Relaxed structures: GeSiO4

Films of GeSiO4 with (001) faces were cut to different thicknesses. Each has the bulk's composition, and bare surfaces. Indices refer to the conventional cell of the ordered crystal (P2/c). The in-plane lattice was held at the bulk's, and all atoms relaxed.

The (001) surface of GeSiO4 (P2/c), 4.7 Å film, relaxed in r2SCAN (VASP):
12
Lattice="4.2014 0 0 0 5.1832 0 0 0 17.0238" pbc="T T F"
O 3.12 2.612 6.547
O 3.121 5.162 6.546
Si 3.6 3.887 7.39
Ge 2.646 1.295 7.547
O 0.969 3.885 7.753
O 0.973 1.294 8.048
O 3.114 3.89 8.976
O 3.118 1.298 9.271
Ge 1.441 3.888 9.476
Si 0.487 1.296 9.634
O 0.966 0.021 10.478
O 0.967 2.571 10.477

The (001) surface of GeSiO4 (P2/c), 7.0 Å film, relaxed in r2SCAN (VASP):
18
Lattice="4.2014 0 0 0 5.1832 0 0 0 19.3597" pbc="T T F"
O 2.862 0.591 6.438
O 3.484 3.337 6.475
Ge 2.529 2.068 7.28
Si 3.724 4.684 7.356
O 1.256 3.057 7.989
O 0.688 0.429 8.068
O 3.103 4.505 8.932
O 3.113 1.837 8.991
Si 4.116 0.604 9.68
Ge 2.015 3.211 9.68
O 0.917 1.837 10.369
O 0.926 4.505 10.428
O 3.342 0.429 11.292
O 2.774 3.057 11.37
Si 0.306 4.684 12.003
Ge 1.501 2.068 12.08
O 1.167 0.591 12.922
O 0.546 3.337 12.885

The (001) surface of GeSiO4 (P2/c), 9.3 Å film, relaxed in r2SCAN (VASP):
24
Lattice="4.2014 0 0 0 5.1832 0 0 0 21.6957" pbc="T T F"
O 2.865 0.854 6.425
O 3.498 3.599 6.458
Ge 2.636 2.317 7.306
Si 3.648 4.931 7.363
O 1.263 3.155 7.986
O 0.676 0.543 8.087
O 2.981 4.76 8.916
O 3.233 2.104 9.015
Si 4.161 0.771 9.677
Ge 1.932 3.402 9.677
O 1.086 1.873 10.403
O 0.738 4.554 10.462
O 3.235 0.63 11.234
O 2.887 3.31 11.293
Ge 2.041 1.781 12.019
Si 4.013 4.412 12.018
O 0.739 3.079 12.681
O 0.991 0.423 12.78
O 3.297 4.64 13.609
O 2.71 2.028 13.71
Si 0.324 0.253 14.333
Ge 1.336 2.866 14.39
O 0.475 1.584 15.238
O 1.108 4.329 15.271
